Hexagonal TaV5N6 from first principles

TaV5N6 was derived from TaNb5N6 (P-62m; itself made from NbN by substitution) by replacing Nb by V.

Method
r2SCAN: meta-GGA DFT (VASP), gave the structure
PBEsol: plane-wave DFT (VASP), relaxed for itself
PET-OMAD-S: machine-learned potential, relaxed for itself
PBE: plane-wave DFT (GPAW), at the r2SCAN geometry

Computing times, on virtual CPUs of a shared server
Method | k-points | One run
r2SCAN (VASP) | 8×8×6 | not given
r2SCAN (GPAW) | 8×8×6 | 6.2 min on 8 CPUs
PBEsol (VASP) | 8×8×6 | not given
PBE (GPAW) | 8×8×6 | 4.2 min on 6 CPUs
r2SCAN+rVV10 (VASP) | 8×8×6 | not given
PET-OMAD-S | n/a | under 1 s on 1 CPU
One run is the wall time to compute the 12-atom cell from scratch, at fixed geometry with those k-points, plus any analysis of its bands, orbitals and charges, which differs between methods.

The density of states is a broadened average over interpolated bands, and can be 20% or more from the value at the Fermi level itself.

Structure
The crystal is hexagonal (P-62m). Its primitive cell in extended XYZ format, in Å:
12
Lattice="4.8479 0 0 -2.424 4.1984 0 0 0 5.2465" pbc="T T T"
N -1.604 2.778 3.963
N -1.604 2.778 1.284
N 3.207 0 3.963
N 3.207 0 1.284
N 0.82 1.421 3.963
N 0.82 1.421 1.284
V 1.62 0 0
V -0.81 1.403 0
V 2.424 1.399 2.623
V 1.614 2.795 0
V 0 2.799 2.623
Ta 0 0 2.623

Stability
At 0 K, PET-OMAD-S finds no imaginary vibration at the zone centre.

Properties
Formation energy (eV/atom): r2SCAN gives −1.268, PBEsol gives −1.280, PET-OMAD-S gives −1.289
Volume per atom (Å³): r2SCAN gives 8.90, PBEsol gives 8.72, PET-OMAD-S gives 8.70
Bulk modulus (GPa): PET-OMAD-S gives 313
Density of states within 0.4 eV of E_F (states/eV per atom): r2SCAN gives 0.31, PBEsol gives 0.37, PBE gives 0.37

It has no band gap in r2SCAN, and the states at the Fermi level are mainly V d.